Crystal record: CdZn4O5 (R3m)

This crystal was derived from MgZn4O5 (R3m; itself made from ZnO by substitution) by replacing Mg by Cd.

VASP relaxed the cell in PBE, with PBE PAW potentials (O, Zn, Cd), a 520 eV cutoff, Gaussian smearing of 0.1 eV. A copy was also relaxed with the machine-learned potential MACE-MPA-0.

Computing times, on virtual CPUs of a shared server
Method | k-points | One run
PBE (VASP) | 12×12×12 | 2.6 min on 16 CPUs
MACE-MPA-0 | n/a | under 1 s on 1 CPU
One run is the wall time to compute the 10-atom cell from scratch, at fixed geometry with those k-points, plus any analysis of its bands, orbitals and charges, which differs between methods.

The crystal is trigonal (R3m). Its primitive cell in POSCAR format:
CdZn4O5
1.0
1.6631 2.8805 0
-1.6631 2.8805 0
0 -1.9203 13.8076
O Cd Zn
5 1 4
Direct
0.6497 0.6497 0.9491
0.2525 0.2525 0.7576
0.8554 0.8554 0.5662
0.4435 0.4435 0.3304
0.0469 0.0469 0.1407
0.8015 0.8015 0.4045
0.9988 0.9988 0.9962
0.6015 0.6015 0.8046
0.2043 0.2043 0.613
0.3959 0.3959 0.1876

Zn has 4 O at 1.97 to 2.03 Å; Cd has 4 O at 2.18 to 2.23 Å.

Property | PBE | MACE-MPA-0
Band gap (eV) | 0.15 | n/a
Formation energy (eV/atom) | −1.316 | −1.456
Volume per atom (Å³) | 13.23 | 13.25
Bulk modulus (GPa) | n/a | 115

The PBE gap is so narrow that the bands may be crossed or inverted.

At 0 K, MACE-MPA-0 finds no imaginary vibration in a supercell of 40 atoms.